Crystal record: Ni3ZnTa2O9 (P3c1)

The starting structure is that of Mn2Zn2Nb2O9 (P3c1), with Mn replaced by Ni, Nb replaced by Ta, and the Zn on one of its sites replaced by Ni.

VASP relaxed the atoms and the lattice in PBE+U, with PBE PAW potentials (O, Ni_pv, Zn, Ta_pv), a 520 eV cutoff, Gaussian smearing of 0.05 eV, U = 6.2 eV on Ni d and 5×5×2 k-points along the computed cell's own vectors. r2SCAN was run once at that geometry, with no U, from the same starting spins. The spins are collinear and spin–orbit coupling is left out, so no moment has an orbital part. An atom's moment is the part within a sphere round it, so the atoms' moments needn't add up to the cell's. In a test, such moments on V to Ni lay typically 0.2 to 0.4 μB from measured ordered moments. In a test, a search of spin orders like the one below ended with antiparallel spins for three in four known antiferromagnets, and with parallel ones for seven in eight ferromagnets.

Computing times, on virtual CPUs of a shared server
Method | k-points | Work | Runs | Total CPU time
PBE+U (VASP) | 5×5×2 | 1 cell of 30 atoms, relaxed | 6 | 3.8 h
r2SCAN (VASP) | 5×5×2 | 1 cell of 30 atoms, fixed geometry | 1 | 79 min
A total includes any relaxation, mostly from another method's geometry, and further runs for band edges, spin states, other properties or references, whose cells and meshes can differ.

The PBE+U formation energy is against the pure elements, each relaxed by the same method but with no U on Ni. It includes the fitted corrections of Wang et al. (2021) that the Materials Project uses: −0.687 eV for each O and −2.541 eV for each Ni. In a test on known compounds, such values lay typically 0.05 eV per atom from measured enthalpies, and over 0.18 in one case of ten. It doesn't show whether the crystal is stable against other compounds.

The crystal is trigonal (P3c1). Its 30-atom cell in extended XYZ format, in Å:
30
Lattice="5.1813 0 0 -2.5907 4.4872 0 0 0 14.2177" pbc="T T T"
O -0.779 1.465 8.301
O 0.776 1.723 10.697
O 3.447 2.899 5.933
O 3.378 0.053 5.933
O -0.932 4.429 8.301
O -0.776 1.723 3.588
O 1.804 0.053 13.042
O 1.711 3.08 8.301
O 0.932 4.429 1.192
O 0.947 1.536 5.933
O 4.234 1.536 13.042
O -1.711 3.08 1.192
O -1.487 2.954 10.697
O 0.711 4.298 10.697
O 1.487 2.954 3.588
O 0.779 1.465 1.192
O -0.711 4.298 3.588
O 1.735 2.899 13.042
Ni 2.591 1.496 0.2
Ni 2.591 1.496 7.308
Ni 0 0 14.126
Ni 0 0 7.017
Ni 2.591 1.496 4.501
Ni 2.591 1.496 11.609
Zn 0 0 10.074
Zn 0 0 2.965
Ta 0 2.991 9.129
Ta 0 2.991 2.02
Ta 0 2.991 12.228
Ta 0 2.991 5.119

Spin moments in μB, in the same order of atoms:
PBE+U: 0.00 0.03 −0.03 −0.03 0.00 −0.03 0.03 0.00 0.00 −0.03 0.03 0.00 0.03 0.03 −0.03 0.00 −0.03 0.03 1.79 −1.79 −1.79 1.79 −1.78 1.78 0.00 0.00 0.01 −0.01 0.01 −0.01
r2SCAN: 0.00 0.05 −0.04 −0.04 0.00 −0.05 0.04 0.00 0.00 −0.04 0.04 0.00 0.05 0.05 −0.05 0.00 −0.05 0.04 1.68 −1.68 −1.68 1.68 −1.66 1.66 0.00 0.00 0.02 −0.02 0.00 0.00

Property | Method and value
Net spin moment of the 30-atom cell | PBE+U gives 0.00 μB, r2SCAN gives 0.00 μB
Formation energy | PBE+U gives −2.294 eV/atom
Volume | PBE+U gives 11.02 Å³ per atom

In PBE+U the state given has antiparallel spins that cancel, and a gap at the computed k-points. Its spins started with sizes of 3 μB on Ni. The crystal was first relaxed from a start with parallel spins, and two other patterns of signs were then tried at that geometry. The lower lay 5 meV per atom of Ni below the first state, so it was relaxed in its turn and is the one given. The first had parallel spins, with a net moment of 12.00 μB for this cell. So small a difference leaves the true order open. The relaxation kept the symmetry of the atoms and their starting spins. Any distortions of under 0.02 Å were then averaged out.